Relaxed structures: RbI

In RbI, every I atom was replaced by F, Cl or Br. Each began in the structure of RbI, and the atoms and the lattice relaxed within its symmetry.

RbI (Fm-3m), relaxed in RPBE (our DFT code):
{"group": "Fm-3m", "cell": {"a": 7.752}, "sites": [["I", "4b", 0, 0, 0.5], ["Rb", "4a", 0, 0, 0]]}

RbF (Fm-3m), relaxed in RPBE (our DFT code):
{"group": "Fm-3m", "cell": {"a": 5.924}, "sites": [["F", "4b", 0, 0, 0.5], ["Rb", "4a", 0, 0, 0]]}

RbBr (Fm-3m), relaxed in RPBE (our DFT code):
{"group": "Fm-3m", "cell": {"a": 7.254}, "sites": [["Br", "4b", 0, 0, 0.5], ["Rb", "4a", 0, 0, 0]]}

RbBr (Fm-3m), held on the lattice of RbI, relaxed in PBE (VASP):
{"group": "Fm-3m", "cell": {"a": 7.493}, "sites": [["Br", "4b", 0, 0, 0.5], ["Rb", "4a", 0, 0, 0]]}

RbBr (Fm-3m), held on the lattice of RbI, relaxed in RPBE (our DFT code):
{"group": "Fm-3m", "cell": {"a": 7.751}, "sites": [["Br", "4b", 0, 0, 0.5], ["Rb", "4a", 0, 0, 0]]}

RbBr (Fm-3m), held on the lattice of RbI, relaxed in LDA (SIESTA):
{"group": "Fm-3m", "cell": {"a": 7.102}, "sites": [["Br", "4b", 0, 0, 0.5], ["Rb", "4a", 0, 0, 0]]}
